Orthorhombic Ti4RuNiAl6 from first principles

This crystal was built from Ti4PtNiAl6 (Imm2; itself made from TiAl2 by substitution) by replacing Pt by Ru.

How was it computed?
The geometry is from r2SCAN (our DFT code, 500 eV cutoff) under symmetry constraints. Values from the hybrid HSE06 (our DFT code) and the machine-learned potential MACE-MPA-0 follow a separate relaxation.

Computing times, on virtual CPUs of a shared AMD EPYC server
Method | k-points | One run
r2SCAN (our DFT code) | 8×8×8 | 2.7 min on 1 CPU
r2SCAN (VASP) | 8×8×8 | not given
OFR2 (VASP) | 8×8×8 | not given
r2SCAN (our DFT code, second run) | 8×8×8 | 94 s on 1 CPU
HSE06 (our DFT code) | 8×8×8 | 96 s on 12 CPUs
HISS (our DFT code) | 8×8×8 | 2 min on 12 CPUs
MACE-MPA-0 | n/a | under 1 s on 1 CPU
One run is the wall time to compute the 12-atom cell from scratch, at fixed geometry with those k-points, plus any analysis of its bands, orbitals and charges, which differs between methods.

The properties listed below are for a state with no moment on Ni. HSE06 tends to make a metal's bands too wide and its moments too large, so a GGA is often nearer to measurement. The density of states is a broadened average over interpolated bands, and can be 20% or more from the value at the Fermi level itself.

Where are the atoms?
The crystal is orthorhombic (Imm2). Its primitive cell in extended XYZ format, in Å:
12
Lattice="0 3.8187 0 3.8909 0 0 -1.9454 1.9093 -12.0342" pbc="T T T"
Al 1.945 1.909 -1.906
Al 1.945 1.909 -6.088
Al 0 3.819 -6.078
Al 1.945 3.819 -3.914
Al 0 1.909 -12.007
Al 0 3.819 -10.086
Ti 0 1.909 -8.026
Ti 0 3.819 -1.878
Ti 0 1.909 -4.073
Ti 1.945 1.909 -10.097
Ni 1.945 3.819 -12.019
Ru 1.945 3.819 -8.067

What does the calculation predict?
Property | r2SCAN | HSE06 | MACE-MPA-0
Formation energy (eV/atom) | −0.495 | −0.504 | −0.459
Volume per atom (Å³) | 14.90 | 14.86 | 15.05
Bulk modulus (GPa) | n/a | n/a | 138
Density of states within 0.4 eV of E_F (states/eV per atom) | 0.64 | 0.48 | n/a

It has no band gap in r2SCAN. It has none in HSE06 or HISS either.

What is known of its stability?
At 0 K, MACE-MPA-0 finds it unstable, with imaginary vibration in a supercell of 48 atoms (down to 59i cm⁻¹).